Orthorhombic HoCrB4 from first principles

The starting structure is Materials Project mp-1191543.

VASP relaxed the atoms and the lattice in PBE, with PBE PAW potentials (B, Cr_pv, Ho_3), a 520 eV cutoff, Gaussian smearing of 0.1 eV and 5×2×8 k-points along the computed cell's own vectors. The spins are collinear and spin–orbit coupling is left out, so no moment has an orbital part. An atom's moment is the part within a sphere round it, so the atoms' moments needn't add up to the cell's. In a test, such moments on V to Ni lay typically 0.2 to 0.4 μB from measured ordered moments. In a test, a search of spin orders like the one below ended with antiparallel spins for three in four known antiferromagnets, and with parallel ones for seven in eight ferromagnets.

Computing times, on virtual CPUs of a shared Intel Xeon server
Method | k-points | Work | Runs | Total CPU time
PBE (VASP) | 5×2×8 | 1 cell of 24 atoms, relaxed | 7 | 3.2 h
A total includes any relaxation, mostly from another method's geometry, and further runs for band edges, spin states, other properties or references, whose cells and meshes can differ.

The 4f electrons of Ho are frozen in the core, as in Ho³⁺, so no computed moment includes theirs. By Hund's rules the free ion has 10 μB, from spin and orbit together, and a crystal's field can lower that. The PBE formation energy is against the pure elements, each relaxed by the same method, and has no fitted corrections. In a test on known compounds, such values lay typically 0.05 eV per atom from measured enthalpies, and over 0.18 in one case of ten. It doesn't show whether the crystal is stable against other compounds.

The crystal is orthorhombic (Pbam). Its 24-atom cell in JSON:
{"lattice_angstrom": [[5.9196, 0.0, 0.0], [0.0, 11.4387, 0.0], [0.0, 0.0, 3.4294]], "species": ["B", "B", "B", "B", "B", "B", "B", "B", "B", "B", "B", "B", "B", "B", "B", "B", "Cr", "Cr", "Cr", "Cr", "Ho", "Ho", "Ho", "Ho"], "fractional": [[0.7817, 0.1843, 0.5], [0.2183, 0.8157, 0.5], [0.2817, 0.3157, 0.5], [0.7183, 0.6843, 0.5], [0.863, 0.0324, 0.5], [0.137, 0.9676, 0.5], [0.363, 0.4676, 0.5], [0.637, 0.5324, 0.5], [0.8866, 0.4531, 0.5], [0.1134, 0.5469, 0.5], [0.3866, 0.0469, 0.5], [0.6135, 0.9531, 0.5], [0.9753, 0.3082, 0.5], [0.0247, 0.6918, 0.5], [0.4753, 0.1918, 0.5], [0.5247, 0.8082, 0.5], [0.6241, 0.0808, 0.0], [0.3759, 0.9192, 0.0], [0.1241, 0.4192, 0.0], [0.8759, 0.5808, 0.0], [0.6246, 0.3493, 0.0], [0.3754, 0.6507, 0.0], [0.1246, 0.1507, 0.0], [0.8754, 0.8493, 0.0]]}

Spin moments in μB, without the 4f electrons of Ho, in the same order of atoms:
PBE: −0.02 0.02 0.02 −0.02 −0.02 0.02 0.02 −0.02 0.00 0.00 0.00 0.00 0.02 −0.02 −0.02 0.02 1.01 −1.01 −1.01 1.01 0.00 0.00 0.00 0.00

Net spin moment of the 24-atom cell, without the 4f electrons of Ho: PBE gives 0.00 μB
Formation energy: PBE gives −0.683 eV/atom
Volume: PBE gives 9.68 Å³ per atom

In PBE the state given has antiparallel spins that cancel, and a gap at the computed k-points. Its spins started with sizes of 3 μB on Cr. The crystal was first relaxed from a start with parallel spins, and two other patterns of signs were then tried at that geometry. The lower lay 36 meV per atom of Cr below the first state, so it was relaxed in its turn and is the one given. The first had no atom with a moment of 0.1 μB or more, with a net moment of 0.00 μB for this cell. An order that wasn't tried may lie lower. The relaxation kept the symmetry of the atoms and their starting spins. Any distortions of under 0.02 Å were then averaged out.